Relaxed structures: TiNb2CN2

In TiNb2CN2, every Ti atom was replaced by V, Zr or Hf. Each began in the structure of TiNb2CN2, and the atoms and the lattice relaxed within its symmetry.

HfNb2CN2 (P-3m1), relaxed in PBE (VASP):
{"group": "P-3m1", "cell": {"a": 3.179, "c": 7.746}, "sites": [["C", "1b", 0, 0, 0.5], ["Hf", "1a", 0, 0, 0], ["N", "2d", "1/3", "2/3", 0.1632], ["Nb", "2d", "1/3", "2/3", 0.6566]]}

HfNb2CN2 (P-3m1), held on the lattice of TiNb2CN2, relaxed in PBE (VASP):
{"group": "P-3m1", "cell": {"a": 3.104, "c": 7.612}, "sites": [["C", "1b", 0, 0, 0.5], ["Hf", "1a", 0, 0, 0], ["N", "2d", "1/3", "2/3", 0.1649], ["Nb", "2d", "1/3", "2/3", 0.6592]]}
